Relaxed structures: Kr

In pure Kr at 2 GPa, every Kr atom was replaced by He, Ne, Ar or Xe. Each began in the structure of Kr, and the atoms and the lattice relaxed at 2 GPa within its symmetry.

Kr (Im-3m), at 2 GPa, relaxed in HSE06+D3 (VASP):
{"group": "Im-3m", "cell": {"a": 4.261}, "sites": [["Kr", "2a", 0, 0, 0]]}

Kr (Im-3m), at 2 GPa, relaxed in optB86b-vdW (VASP):
{"group": "Im-3m", "cell": {"a": 4.16}, "sites": [["Kr", "2a", 0, 0, 0]]}

He (Im-3m), at 2 GPa, relaxed in HSE06+D3 (VASP):
{"group": "Im-3m", "cell": {"a": 2.682}, "sites": [["He", "2a", 0, 0, 0]]}

He (Im-3m), at 2 GPa, relaxed in r2SCAN+D3(BJ) (our DFT code):
{"group": "Im-3m", "cell": {"a": 2.736}, "sites": [["He", "2a", 0, 0, 0]]}

He (Im-3m), at 2 GPa, relaxed in optB86b-vdW (VASP):
{"group": "Im-3m", "cell": {"a": 2.788}, "sites": [["He", "2a", 0, 0, 0]]}

Ne (Im-3m), at 2 GPa, relaxed in HSE06+D3 (VASP) (doubtful: two programs disagree under rVV10):
{"group": "Im-3m", "cell": {"a": 3.117}, "sites": [["Ne", "2a", 0, 0, 0]]}

Ne (Im-3m), at 2 GPa, relaxed in rVV10 (Quantum ESPRESSO) (doubtful: two programs disagree under rVV10):
{"group": "Im-3m", "cell": {"a": 3.071}, "sites": [["Ne", "2a", 0, 0, 0]]}

Ne (Im-3m), at 2 GPa, relaxed in r2SCAN+D3(BJ) (our DFT code) (doubtful: two programs disagree under rVV10):
{"group": "Im-3m", "cell": {"a": 3.044}, "sites": [["Ne", "2a", 0, 0, 0]]}

Ne (Im-3m), at 2 GPa, relaxed in optB86b-vdW (VASP):
{"group": "Im-3m", "cell": {"a": 3.121}, "sites": [["Ne", "2a", 0, 0, 0]]}

Ar (Im-3m), at 2 GPa, relaxed in optB86b-vdW (VASP):
{"group": "Im-3m", "cell": {"a": 3.879}, "sites": [["Ar", "2a", 0, 0, 0]]}

Xe (Im-3m), at 2 GPa, relaxed in HSE06+D3 (VASP):
{"group": "Im-3m", "cell": {"a": 4.628}, "sites": [["Xe", "2a", 0, 0, 0]]}

Xe (Im-3m), at 2 GPa, relaxed in rVV10 (Quantum ESPRESSO):
{"group": "Im-3m", "cell": {"a": 4.51}, "sites": [["Xe", "2a", 0, 0, 0]]}

Xe (Im-3m), at 2 GPa, relaxed in r2SCAN+D3(BJ) (our DFT code):
{"group": "Im-3m", "cell": {"a": 4.565}, "sites": [["Xe", "2a", 0, 0, 0]]}

Xe (Im-3m), at 2 GPa, relaxed in optB86b-vdW (VASP):
{"group": "Im-3m", "cell": {"a": 4.53}, "sites": [["Xe", "2a", 0, 0, 0]]}
